Relaxed structures: Li2AuGe

In Li2AuGe, every Ge atom was replaced by Si or Ga. Each began in the structure of Li2AuGe, and the atoms and the lattice relaxed within its symmetry.

Li2AuGe (F-43m), relaxed in optB86b-vdW (VASP):
{"group": "F-43m", "cell": {"a": 6.2}, "sites": [["Au", "4b", 0, 0, 0.5], ["Ge", "4d", 0.25, 0.25, 0.75], ["Li", "4a", 0, 0, 0], ["Li", "4c", 0.25, 0.25, 0.25]]}

Li2AuGe (F-43m), relaxed in BEEF-vdW (VASP):
{"group": "F-43m", "cell": {"a": 6.285}, "sites": [["Au", "4b", 0, 0, 0.5], ["Ge", "4d", 0.25, 0.25, 0.75], ["Li", "4a", 0, 0, 0], ["Li", "4c", 0.25, 0.25, 0.25]]}

Li2AuGe (F-43m), relaxed in r2SCAN+SOC (our DFT code):
{"group": "F-43m", "cell": {"a": 6.159}, "sites": [["Au", "4b", 0, 0, 0.5], ["Ge", "4d", 0.25, 0.25, 0.75], ["Li", "4a", 0, 0, 0], ["Li", "4c", 0.25, 0.25, 0.25]]}

Li2AuGe (F-43m), relaxed in optB88-vdW (CP2K):
{"group": "F-43m", "cell": {"a": 6.265}, "sites": [["Au", "4b", 0, 0, 0.5], ["Ge", "4d", 0.25, 0.25, 0.75], ["Li", "4a", 0, 0, 0], ["Li", "4c", 0.25, 0.25, 0.25]]}

Li2AuSi (F-43m), relaxed in r2SCAN (our DFT code):
{"group": "F-43m", "cell": {"a": 6.042}, "sites": [["Au", "4b", 0, 0, 0.5], ["Li", "4a", 0, 0, 0], ["Li", "4c", 0.25, 0.25, 0.25], ["Si", "4d", 0.25, 0.25, 0.75]]}

Li2AuSi (F-43m), relaxed in PBEsol (our DFT code):
{"group": "F-43m", "cell": {"a": 6.01}, "sites": [["Au", "4b", 0, 0, 0.5], ["Li", "4a", 0, 0, 0], ["Li", "4c", 0.25, 0.25, 0.25], ["Si", "4d", 0.25, 0.25, 0.75]]}

Li2AuSi (F-43m), relaxed in optB86b-vdW (VASP):
{"group": "F-43m", "cell": {"a": 6.06}, "sites": [["Au", "4b", 0, 0, 0.5], ["Li", "4a", 0, 0, 0], ["Li", "4c", 0.25, 0.25, 0.25], ["Si", "4d", 0.25, 0.25, 0.75]]}

Li2AuSi (F-43m), relaxed in BEEF-vdW (VASP):
{"group": "F-43m", "cell": {"a": 6.106}, "sites": [["Au", "4b", 0, 0, 0.5], ["Li", "4a", 0, 0, 0], ["Li", "4c", 0.25, 0.25, 0.25], ["Si", "4d", 0.25, 0.25, 0.75]]}

Li2AuSi (F-43m), relaxed in r2SCAN+SOC (our DFT code):
{"group": "F-43m", "cell": {"a": 6.024}, "sites": [["Au", "4b", 0, 0, 0.5], ["Li", "4a", 0, 0, 0], ["Li", "4c", 0.25, 0.25, 0.25], ["Si", "4d", 0.25, 0.25, 0.75]]}

Li2AuSi (F-43m), relaxed in optB88-vdW (CP2K):
{"group": "F-43m", "cell": {"a": 6.088}, "sites": [["Au", "4b", 0, 0, 0.5], ["Li", "4a", 0, 0, 0], ["Li", "4c", 0.25, 0.25, 0.25], ["Si", "4d", 0.25, 0.25, 0.75]]}

Li2AuGa (F-43m), relaxed in optB86b-vdW (VASP):
{"group": "F-43m", "cell": {"a": 6.189}, "sites": [["Au", "4b", 0, 0, 0.5], ["Ga", "4d", 0.25, 0.25, 0.75], ["Li", "4a", 0, 0, 0], ["Li", "4c", 0.25, 0.25, 0.25]]}

Li2AuGa (F-43m), relaxed in BEEF-vdW (VASP):
{"group": "F-43m", "cell": {"a": 6.282}, "sites": [["Au", "4b", 0, 0, 0.5], ["Ga", "4d", 0.25, 0.25, 0.75], ["Li", "4a", 0, 0, 0], ["Li", "4c", 0.25, 0.25, 0.25]]}

Li2AuGa (F-43m), relaxed in r2SCAN+SOC (our DFT code):
{"group": "F-43m", "cell": {"a": 6.154}, "sites": [["Au", "4b", 0, 0, 0.5], ["Ga", "4d", 0.25, 0.25, 0.75], ["Li", "4a", 0, 0, 0], ["Li", "4c", 0.25, 0.25, 0.25]]}

Li2AuSi (F-43m), held on the lattice of Li2AuGe, relaxed in r2SCAN (our DFT code):
{"group": "F-43m", "cell": {"a": 6.178}, "sites": [["Au", "4b", 0, 0, 0.5], ["Li", "4a", 0, 0, 0], ["Li", "4c", 0.25, 0.25, 0.25], ["Si", "4d", 0.25, 0.25, 0.75]]}

Li2AuSi (F-43m), held on the lattice of Li2AuGe, relaxed in PBEsol (our DFT code):
{"group": "F-43m", "cell": {"a": 6.148}, "sites": [["Au", "4b", 0, 0, 0.5], ["Li", "4a", 0, 0, 0], ["Li", "4c", 0.25, 0.25, 0.25], ["Si", "4d", 0.25, 0.25, 0.75]]}

Li2AuSi (F-43m), held on the lattice of Li2AuGe, relaxed in optB86b-vdW (VASP):
{"group": "F-43m", "cell": {"a": 6.2}, "sites": [["Au", "4b", 0, 0, 0.5], ["Li", "4a", 0, 0, 0], ["Li", "4c", 0.25, 0.25, 0.25], ["Si", "4d", 0.25, 0.25, 0.75]]}

Li2AuSi (F-43m), held on the lattice of Li2AuGe, relaxed in BEEF-vdW (VASP):
{"group": "F-43m", "cell": {"a": 6.285}, "sites": [["Au", "4b", 0, 0, 0.5], ["Li", "4a", 0, 0, 0], ["Li", "4c", 0.25, 0.25, 0.25], ["Si", "4d", 0.25, 0.25, 0.75]]}

Li2AuSi (F-43m), held on the lattice of Li2AuGe, relaxed in r2SCAN+SOC (our DFT code):
{"group": "F-43m", "cell": {"a": 6.159}, "sites": [["Au", "4b", 0, 0, 0.5], ["Li", "4a", 0, 0, 0], ["Li", "4c", 0.25, 0.25, 0.25], ["Si", "4d", 0.25, 0.25, 0.75]]}

Li2AuSi (F-43m), held on the lattice of Li2AuGe, relaxed in optB88-vdW (CP2K):
{"group": "F-43m", "cell": {"a": 6.265}, "sites": [["Au", "4b", 0, 0, 0.5], ["Li", "4a", 0, 0, 0], ["Li", "4c", 0.25, 0.25, 0.25], ["Si", "4d", 0.25, 0.25, 0.75]]}
